Relaxed structures: LaYV2O8

Hydrostatic pressure was applied to LaYV2O8. The atoms and the lattice relaxed at each pressure.

LaYV2O8 (I-4m2), relaxed in WC (Quantum ESPRESSO):
{"group": "I-4m2", "cell": {"a": 7.287, "c": 6.373}, "sites": [["La", "2a", 0, 0, 0], ["O", "8i", 0, 0.1856, 0.334], ["O", "8i", 0, 0.3234, 0.927], ["V", "2b", 0, 0, 0.5], ["V", "2d", 0, 0.5, 0.75], ["Y", "2c", 0, 0.5, 0.25]]}

LaYV2O8 (I-4m2), relaxed in r2SCAN+SOC (our DFT code):
{"group": "I-4m2", "cell": {"a": 7.302, "c": 6.412}, "sites": [["La", "2a", 0, 0, 0], ["O", "8i", 0, 0.1849, 0.3355], ["O", "8i", 0, 0.3241, 0.9253], ["V", "2b", 0, 0, 0.5], ["V", "2d", 0, 0.5, 0.75], ["Y", "2c", 0, 0.5, 0.25]]}

LaYV2O8 (I-4m2), relaxed in M06-SX (VASP):
{"group": "I-4m2", "cell": {"a": 7.289, "c": 6.437}, "sites": [["La", "2a", 0, 0, 0], ["O", "8i", 0, 0.1842, 0.3378], ["O", "8i", 0, 0.3245, 0.9224], ["V", "2b", 0, 0, 0.5], ["V", "2d", 0, 0.5, 0.75], ["Y", "2c", 0, 0.5, 0.25]]}

LaYV2O8 (I-4m2), relaxed in vdW-DF-cx (SIESTA):
{"group": "I-4m2", "cell": {"a": 7.288, "c": 6.411}, "sites": [["La", "2a", 0, 0, 0], ["O", "8i", 0, 0.1863, 0.3343], ["O", "8i", 0, 0.3231, 0.9269], ["V", "2b", 0, 0, 0.5], ["V", "2d", 0, 0.5, 0.75], ["Y", "2c", 0, 0.5, 0.25]]}

LaYV2O8 (I-4m2), at 3 GPa, relaxed in r2SCAN (our DFT code):
{"group": "I-4m2", "cell": {"a": 7.236, "c": 6.384}, "sites": [["La", "2a", 0, 0, 0], ["O", "8i", 0, 0.1862, 0.3356], ["O", "8i", 0, 0.3232, 0.9256], ["V", "2b", 0, 0, 0.5], ["V", "2d", 0, 0.5, 0.75], ["Y", "2c", 0, 0.5, 0.25]]}

LaYV2O8 (I-4m2), at 3 GPa, relaxed in PBEsol (our DFT code):
{"group": "I-4m2", "cell": {"a": 7.206, "c": 6.336}, "sites": [["La", "2a", 0, 0, 0], ["O", "8i", 0, 0.1868, 0.3341], ["O", "8i", 0, 0.3226, 0.9271], ["V", "2b", 0, 0, 0.5], ["V", "2d", 0, 0.5, 0.75], ["Y", "2c", 0, 0.5, 0.25]]}

LaYV2O8 (I-4m2), at 3 GPa, relaxed in TM (VASP):
{"group": "I-4m2", "cell": {"a": 7.234, "c": 6.392}, "sites": [["La", "2a", 0, 0, 0], ["O", "8i", 0, 0.1877, 0.3344], ["O", "8i", 0, 0.3219, 0.9269], ["V", "2b", 0, 0, 0.5], ["V", "2d", 0, 0.5, 0.75], ["Y", "2c", 0, 0.5, 0.25]]}

LaYV2O8 (I-4m2), at 3 GPa, relaxed in r2SCAN+SOC (our DFT code):
{"group": "I-4m2", "cell": {"a": 7.235, "c": 6.384}, "sites": [["La", "2a", 0, 0, 0], ["O", "8i", 0, 0.1862, 0.3355], ["O", "8i", 0, 0.3232, 0.9256], ["V", "2b", 0, 0, 0.5], ["V", "2d", 0, 0.5, 0.75], ["Y", "2c", 0, 0.5, 0.25]]}

LaYV2O8 (I-4m2), at 3 GPa, relaxed in HSE06 (our DFT code):
{"group": "I-4m2", "cell": {"a": 7.231, "c": 6.359}, "sites": [["La", "2a", 0, 0, 0], ["O", "8i", 0, 0.1848, 0.3357], ["O", "8i", 0, 0.324, 0.9249], ["V", "2b", 0, 0, 0.5], ["V", "2d", 0, 0.5, 0.75], ["Y", "2c", 0, 0.5, 0.25]]}

LaYV2O8 (I-4m2), at 6 GPa, relaxed in r2SCAN (our DFT code):
{"group": "I-4m2", "cell": {"a": 7.178, "c": 6.356}, "sites": [["La", "2a", 0, 0, 0], ["O", "8i", 0, 0.1873, 0.3355], ["O", "8i", 0, 0.3225, 0.926], ["V", "2b", 0, 0, 0.5], ["V", "2d", 0, 0.5, 0.75], ["Y", "2c", 0, 0.5, 0.25]]}

LaYV2O8 (I-4m2), at 6 GPa, relaxed in PBEsol (our DFT code):
{"group": "I-4m2", "cell": {"a": 7.148, "c": 6.308}, "sites": [["La", "2a", 0, 0, 0], ["O", "8i", 0, 0.1879, 0.3341], ["O", "8i", 0, 0.3218, 0.9276], ["V", "2b", 0, 0, 0.5], ["V", "2d", 0, 0.5, 0.75], ["Y", "2c", 0, 0.5, 0.25]]}

LaYV2O8 (I-4m2), at 6 GPa, relaxed in TM (VASP):
{"group": "I-4m2", "cell": {"a": 7.175, "c": 6.364}, "sites": [["La", "2a", 0, 0, 0], ["O", "8i", 0, 0.1887, 0.3344], ["O", "8i", 0, 0.3212, 0.9273], ["V", "2b", 0, 0, 0.5], ["V", "2d", 0, 0.5, 0.75], ["Y", "2c", 0, 0.5, 0.25]]}

LaYV2O8 (I-4m2), at 6 GPa, relaxed in r2SCAN+SOC (our DFT code):
{"group": "I-4m2", "cell": {"a": 7.177, "c": 6.356}, "sites": [["La", "2a", 0, 0, 0], ["O", "8i", 0, 0.1873, 0.3355], ["O", "8i", 0, 0.3224, 0.926], ["V", "2b", 0, 0, 0.5], ["V", "2d", 0, 0.5, 0.75], ["Y", "2c", 0, 0.5, 0.25]]}

LaYV2O8 (I-4m2), at 6 GPa, relaxed in HSE06 (our DFT code):
{"group": "I-4m2", "cell": {"a": 7.171, "c": 6.332}, "sites": [["La", "2a", 0, 0, 0], ["O", "8i", 0, 0.186, 0.3357], ["O", "8i", 0, 0.3232, 0.9253], ["V", "2b", 0, 0, 0.5], ["V", "2d", 0, 0.5, 0.75], ["Y", "2c", 0, 0.5, 0.25]]}

LaYV2O8 (I-4m2), at 9 GPa, relaxed in r2SCAN (our DFT code):
{"group": "I-4m2", "cell": {"a": 7.126, "c": 6.328}, "sites": [["La", "2a", 0, 0, 0], ["O", "8i", 0, 0.1883, 0.3354], ["O", "8i", 0, 0.3219, 0.9265], ["V", "2b", 0, 0, 0.5], ["V", "2d", 0, 0.5, 0.75], ["Y", "2c", 0, 0.5, 0.25]]}

LaYV2O8 (I-4m2), at 9 GPa, relaxed in PBEsol (our DFT code):
{"group": "I-4m2", "cell": {"a": 7.097, "c": 6.281}, "sites": [["La", "2a", 0, 0, 0], ["O", "8i", 0, 0.1888, 0.334], ["O", "8i", 0, 0.3212, 0.928], ["V", "2b", 0, 0, 0.5], ["V", "2d", 0, 0.5, 0.75], ["Y", "2c", 0, 0.5, 0.25]]}

LaYV2O8 (I-4m2), at 9 GPa, relaxed in TM (VASP):
{"group": "I-4m2", "cell": {"a": 7.126, "c": 6.335}, "sites": [["La", "2a", 0, 0, 0], ["O", "8i", 0, 0.1896, 0.3342], ["O", "8i", 0, 0.3206, 0.9278], ["V", "2b", 0, 0, 0.5], ["V", "2d", 0, 0.5, 0.75], ["Y", "2c", 0, 0.5, 0.25]]}

LaYV2O8 (I-4m2), at 9 GPa, relaxed in r2SCAN+SOC (our DFT code):
{"group": "I-4m2", "cell": {"a": 7.126, "c": 6.328}, "sites": [["La", "2a", 0, 0, 0], ["O", "8i", 0, 0.1883, 0.3354], ["O", "8i", 0, 0.3218, 0.9264], ["V", "2b", 0, 0, 0.5], ["V", "2d", 0, 0.5, 0.75], ["Y", "2c", 0, 0.5, 0.25]]}

LaYV2O8 (I-4m2), at 9 GPa, relaxed in HSE06 (our DFT code):
{"group": "I-4m2", "cell": {"a": 7.118, "c": 6.306}, "sites": [["La", "2a", 0, 0, 0], ["O", "8i", 0, 0.187, 0.3356], ["O", "8i", 0, 0.3225, 0.9257], ["V", "2b", 0, 0, 0.5], ["V", "2d", 0, 0.5, 0.75], ["Y", "2c", 0, 0.5, 0.25]]}

LaYV2O8 (I-4m2), at 12 GPa, relaxed in r2SCAN (our DFT code):
{"group": "I-4m2", "cell": {"a": 7.08, "c": 6.302}, "sites": [["La", "2a", 0, 0, 0], ["O", "8i", 0, 0.1891, 0.3353], ["O", "8i", 0, 0.3213, 0.9269], ["V", "2b", 0, 0, 0.5], ["V", "2d", 0, 0.5, 0.75], ["Y", "2c", 0, 0.5, 0.25]]}

LaYV2O8 (I-4m2), at 12 GPa, relaxed in PBEsol (our DFT code):
{"group": "I-4m2", "cell": {"a": 7.051, "c": 6.254}, "sites": [["La", "2a", 0, 0, 0], ["O", "8i", 0, 0.1896, 0.3339], ["O", "8i", 0, 0.3207, 0.9285], ["V", "2b", 0, 0, 0.5], ["V", "2d", 0, 0.5, 0.75], ["Y", "2c", 0, 0.5, 0.25]]}

LaYV2O8 (I-4m2), at 12 GPa, relaxed in WC (Quantum ESPRESSO):
{"group": "I-4m2", "cell": {"a": 7.064, "c": 6.263}, "sites": [["La", "2a", 0, 0, 0], ["O", "8i", 0, 0.1898, 0.3338], ["O", "8i", 0, 0.3207, 0.9287], ["V", "2b", 0, 0, 0.5], ["V", "2d", 0, 0.5, 0.75], ["Y", "2c", 0, 0.5, 0.25]]}

LaYV2O8 (I-4m2), at 12 GPa, relaxed in TM (VASP):
{"group": "I-4m2", "cell": {"a": 7.081, "c": 6.308}, "sites": [["La", "2a", 0, 0, 0], ["O", "8i", 0, 0.1904, 0.3341], ["O", "8i", 0, 0.3201, 0.9282], ["V", "2b", 0, 0, 0.5], ["V", "2d", 0, 0.5, 0.75], ["Y", "2c", 0, 0.5, 0.25]]}

LaYV2O8 (I-4m2), at 12 GPa, relaxed in r2SCAN+SOC (our DFT code):
{"group": "I-4m2", "cell": {"a": 7.08, "c": 6.302}, "sites": [["La", "2a", 0, 0, 0], ["O", "8i", 0, 0.1891, 0.3353], ["O", "8i", 0, 0.3213, 0.9269], ["V", "2b", 0, 0, 0.5], ["V", "2d", 0, 0.5, 0.75], ["Y", "2c", 0, 0.5, 0.25]]}

LaYV2O8 (I-4m2), at 12 GPa, relaxed in HSE06 (our DFT code):
{"group": "I-4m2", "cell": {"a": 7.071, "c": 6.281}, "sites": [["La", "2a", 0, 0, 0], ["O", "8i", 0, 0.1879, 0.3355], ["O", "8i", 0, 0.322, 0.9261], ["V", "2b", 0, 0, 0.5], ["V", "2d", 0, 0.5, 0.75], ["Y", "2c", 0, 0.5, 0.25]]}

LaYV2O8 (I-4m2), at 12 GPa, relaxed in M06-SX (VASP):
{"group": "I-4m2", "cell": {"a": 7.073, "c": 6.325}, "sites": [["La", "2a", 0, 0, 0], ["O", "8i", 0, 0.1883, 0.3373], ["O", "8i", 0, 0.3218, 0.9241], ["V", "2b", 0, 0, 0.5], ["V", "2d", 0, 0.5, 0.75], ["Y", "2c", 0, 0.5, 0.25]]}

LaYV2O8 (I-4m2), at 12 GPa, relaxed in vdW-DF-cx (SIESTA):
{"group": "I-4m2", "cell": {"a": 7.067, "c": 6.294}, "sites": [["La", "2a", 0, 0, 0], ["O", "8i", 0, 0.1903, 0.3339], ["O", "8i", 0, 0.3205, 0.9287], ["V", "2b", 0, 0, 0.5], ["V", "2d", 0, 0.5, 0.75], ["Y", "2c", 0, 0.5, 0.25]]}
